Relaxed structures: TiPdGe

In TiPdGe, one Ti atom in 9 was replaced by V, Mn or Ta. All runs used one cell of 27 atoms, in which the atoms and the lattice relaxed.

TiPdGe (P31m), relaxed in HSE06:
{"group": "P31m", "cell": {"a": 6.604, "c": 3.674}, "sites": [["Ge", "1a", 0, 0, 0.9997], ["Ge", "2b", "1/3", "2/3", 0.5004], ["Pd", "3c", 0, 0.261, 0.4996], ["Ti", "3c", 0, 0.5891, 0.0003]]}

V substituting for Ti in TiPdGe (P31m), 1 in 9, relaxed in r2SCAN:
27
Lattice="-3.2846 -5.6848 3.7202 6.5703 0 3.7212 -3.2846 5.6848 3.7202" pbc="T T T"
Ti -1.383 -2.355 3.731
Ge -0.036 0 3.725
Ti 2.702 0 3.7
Ti -1.383 2.355 3.731
Pd 4.893 0 5.542
Pd -2.46 -4.181 5.607
Ge -0.01 -3.83 5.556
Ge -3.301 -1.853 5.614
Ge 3.285 -1.875 5.572
Pd 0.841 -1.501 5.571
Pd -1.69 0 5.597
Pd 0.841 1.501 5.571
Ge -3.301 1.853 5.614
Ge 3.285 1.875 5.572
Ge -0.01 3.83 5.556
Pd -2.46 4.181 5.607
Ti 1.933 -3.34 7.433
Ti -1.339 -2.335 7.438
Ge -6.459 0 7.445
Ge 0.024 0 7.433
Ti 2.728 0 7.444
Ti -1.339 2.335 7.438
Ti 1.933 3.34 7.433
V -3.862 0 7.461
Pd 0.839 -1.492 9.287
Pd -1.663 0 9.32
Pd 0.839 1.492 9.287

V substituting for Ti in TiPdGe (P31m), 1 in 9, relaxed in PBEsol:
27
Lattice="-3.268 -5.6517 3.6874 6.537 0 3.6884 -3.268 5.6517 3.6874" pbc="T T T"
Ti -1.378 -2.341 3.697
Ge -0.034 0 3.692
Ti 2.689 0 3.67
Ti -1.378 2.341 3.697
Ge -0.009 -3.803 5.509
Ge 3.268 -1.868 5.523
Pd 0.836 -1.483 5.519
Pd 4.868 0 5.497
Pd 0.836 1.483 5.519
Ge 3.268 1.868 5.523
Ge -0.009 3.803 5.509
Pd -2.445 -4.166 5.556
Ge -3.283 -1.847 5.562
Pd -1.678 0 5.552
Ge -3.283 1.847 5.562
Pd -2.445 4.166 5.556
Ti 1.922 -3.319 7.367
Ti -1.335 -2.322 7.373
Ge -6.442 0 7.38
V -3.837 0 7.393
Ge 0.027 0 7.368
Ti 2.716 0 7.377
Ti -1.335 2.322 7.373
Ti 1.922 3.319 7.367
Pd 0.837 -1.474 9.209
Pd -1.655 0 9.232
Pd 0.837 1.474 9.209

V substituting for Ti in TiPdGe (P31m), 1 in 9, relaxed in HSE06:
27
Lattice="-3.2775 -5.6779 3.7038 6.5557 0 3.7044 -3.2775 5.6779 3.7038" pbc="T T T"
Ti -1.389 -2.351 3.719
Ge -0.052 0 3.706
Ti 2.701 0 3.676
Ti -1.389 2.351 3.719
Ge -0.009 -3.828 5.526
Ge 3.28 -1.868 5.543
Pd 0.841 -1.502 5.549
Pd 4.884 0 5.499
Pd 0.841 1.502 5.549
Ge 3.28 1.868 5.543
Ge -0.009 3.828 5.526
Pd -2.457 -4.168 5.593
Ge -3.299 -1.846 5.601
Pd -1.694 0 5.562
Ge -3.299 1.846 5.601
Pd -2.457 4.168 5.593
Ti 1.934 -3.332 7.399
Ti -1.335 -2.333 7.403
Ge -6.41 0 7.414
V -3.851 0 7.434
Ge 0.005 0 7.398
Ti 2.73 0 7.413
Ti -1.335 2.333 7.403
Ti 1.934 3.332 7.399
Pd 0.833 -1.496 9.232
Pd 0.833 1.496 9.232
Pd -1.655 0 9.301

Mn substituting for Ti in TiPdGe (P31m), 1 in 9, spin-polarized, relaxed in r2SCAN:
27
Lattice="-3.2959 -5.7295 3.7141 6.587 0 3.7098 -3.2959 5.7295 3.7141" pbc="T T T"
Ti -1.341 -2.359 3.711
Ge 0.019 0 3.714
Ti 2.732 0 3.708
Ge 6.467 0 3.699
Ti -1.341 2.359 3.711
Pd -2.427 -4.276 5.518
Pd -2.427 4.276 5.518
Ge 0.007 -3.797 5.572
Ge -3.28 -1.937 5.564
Ge 3.3 -1.92 5.572
Pd 0.869 -1.468 5.574
Pd -1.726 0 5.584
Pd 4.873 0 5.622
Pd 0.869 1.468 5.574
Ge -3.28 1.937 5.564
Ge 3.3 1.92 5.572
Ge 0.007 3.797 5.572
Ti 1.918 -3.34 7.429
Ti -1.366 -2.365 7.421
Mn -3.914 0 7.414
Ge 0.013 0 7.433
Ti 2.712 0 7.436
Ti -1.366 2.365 7.421
Ti 1.918 3.34 7.429
Pd -1.741 0 9.219
Pd 0.859 -1.468 9.329
Pd 0.859 1.468 9.329

Mn substituting for Ti in TiPdGe (P31m), 1 in 9, spin-polarized, relaxed in PBEsol:
27
Lattice="-3.2722 -5.678 3.6831 6.5399 0 3.6791 -3.2722 5.678 3.6831" pbc="T T T"
Ti -1.355 -2.346 3.688
Ge -0.014 0 3.695
Ti 2.702 0 3.674
Ge 6.508 0 3.674
Ti -1.355 2.346 3.688
Pd -2.43 -4.219 5.509
Ge 0 -3.797 5.503
Ge -3.272 -1.888 5.54
Ge 3.275 -1.891 5.52
Pd 0.848 -1.474 5.519
Pd 4.857 0 5.537
Pd 0.848 1.474 5.519
Ge -3.272 1.888 5.54
Ge 3.275 1.891 5.52
Ge 0 3.797 5.503
Pd -2.43 4.219 5.509
Pd -1.7 0 5.56
Ti 1.91 -3.319 7.361
Ti -1.338 -2.348 7.355
Mn -3.884 0 7.363
Ge 0.031 0 7.361
Ti 2.706 0 7.361
Ti -1.338 2.348 7.355
Ti 1.91 3.319 7.361
Pd 0.842 -1.462 9.228
Pd -1.692 0 9.163
Pd 0.842 1.462 9.228

Ta substituting for Ti in TiPdGe (P31m), 1 in 9, relaxed in r2SCAN:
27
Lattice="-3.2947 -5.6917 3.7341 6.5897 0 3.7343 -3.2947 5.6917 3.7341" pbc="T T T"
Ti -1.364 -2.356 3.729
Ge -0.013 0 3.733
Ti 2.713 0 3.724
Ti -1.364 2.356 3.729
Pd -2.451 -4.203 5.618
Ge -0.007 -3.795 5.614
Ge -3.295 -1.889 5.592
Ge 3.293 -1.89 5.597
Pd 0.853 -1.482 5.593
Pd -1.692 0 5.602
Pd 4.885 0 5.593
Pd 0.853 1.482 5.593
Ge -3.295 1.889 5.592
Ge 3.293 1.89 5.597
Ge -0.007 3.795 5.614
Pd -2.451 4.203 5.618
Ti 1.933 -3.341 7.464
Ti -1.363 -2.332 7.477
Ge -6.568 0 7.473
Ta -3.869 0 7.475
Ge 0.018 0 7.466
Ti 2.73 0 7.472
Ti -1.363 2.332 7.477
Ti 1.933 3.341 7.464
Pd 0.851 -1.485 9.328
Pd -1.692 0 9.343
Pd 0.851 1.485 9.328

Ta substituting for Ti in TiPdGe (P31m), 1 in 9, relaxed in PBEsol:
27
Lattice="-3.2752 -5.6582 3.7057 6.5503 0 3.7057 -3.2752 5.6582 3.7057" pbc="T T T"
Ti -1.356 -2.346 3.698
Ge -0.012 0 3.704
Ti 2.7 0 3.697
Ti -1.356 2.346 3.698
Ge -3.273 -1.883 5.545
Ge -3.273 1.883 5.545
Pd -2.436 -4.188 5.573
Ge -0.006 -3.768 5.576
Ge 3.273 -1.882 5.554
Pd 0.846 -1.464 5.551
Pd -1.679 0 5.558
Pd 4.859 0 5.552
Pd 0.846 1.464 5.551
Ge 3.273 1.882 5.554
Ge -0.006 3.768 5.576
Pd -2.436 4.188 5.573
Ti 1.92 -3.319 7.408
Ti -1.36 -2.321 7.421
Ge -6.538 0 7.416
Ta -3.842 0 7.417
Ge 0.015 0 7.41
Ti 2.715 0 7.412
Ti -1.36 2.321 7.421
Ti 1.92 3.319 7.408
Pd 0.846 -1.468 9.258
Pd -1.681 0 9.272
Pd 0.846 1.468 9.258

Ta substituting for Ti in TiPdGe (P31m), 1 in 9, relaxed in HSE06:
27
Lattice="-3.2895 -5.6844 3.7156 6.5791 0 3.7158 -3.2895 5.6844 3.7156" pbc="T T T"
Ti -1.361 -2.353 3.709
Ge -0.011 0 3.714
Ti 2.712 0 3.705
Ti -1.361 2.353 3.709
Pd -2.446 -4.191 5.59
Ge -0.007 -3.788 5.59
Ge -3.289 -1.886 5.561
Ge 3.29 -1.887 5.568
Pd 0.856 -1.484 5.57
Pd -1.696 0 5.564
Pd 4.874 0 5.565
Pd 0.856 1.484 5.57
Ge -3.289 1.886 5.561
Ge 3.29 1.887 5.568
Ge -0.007 3.788 5.59
Pd -2.446 4.191 5.59
Ti 1.931 -3.333 7.427
Ti -1.363 -2.33 7.441
Ge -6.555 0 7.436
Ta -3.858 0 7.441
Ge 0.004 0 7.43
Ti 2.724 0 7.431
Ti -1.363 2.33 7.441
Ti 1.931 3.333 7.427
Pd 0.852 -1.489 9.279
Pd -1.696 0 9.308
Pd 0.852 1.489 9.279
